Relaxed structures: HfTiS4

In HfTiS4 at 5 GPa, every Ti atom was replaced by V, Zr or Nb. Each began in the structure of HfTiS4, and the atoms and the lattice relaxed at 5 GPa within its symmetry.

HfVS4 (I-4m2), at 5 GPa, spin-polarized, relaxed in PBEsol (GPAW):
{"group": "I-4m2", "cell": {"a": 4.802, "c": 9.219}, "sites": [["Hf", "2a", 0, 0, 0], ["S", "4e", 0, 0, 0.2682], ["S", "4f", 0, 0.5, 0.0053], ["V", "2d", 0, 0.5, 0.75]]}

HfZrS4 (I-4m2), at 5 GPa, relaxed in PBEsol (GPAW):
{"group": "I-4m2", "cell": {"a": 4.969, "c": 10.092}, "sites": [["Hf", "2a", 0, 0, 0], ["S", "4e", 0, 0, 0.2462], ["S", "4f", 0, 0.5, 0.5018], ["Zr", "2d", 0, 0.5, 0.75]]}

HfNbS4 (I-4m2), at 5 GPa, relaxed in PBEsol (GPAW):
{"group": "I-4m2", "cell": {"a": 4.861, "c": 9.509}, "sites": [["Hf", "2a", 0, 0, 0], ["Nb", "2d", 0, 0.5, 0.75], ["S", "4e", 0, 0, 0.2633], ["S", "4f", 0, 0.5, 0.0093]]}
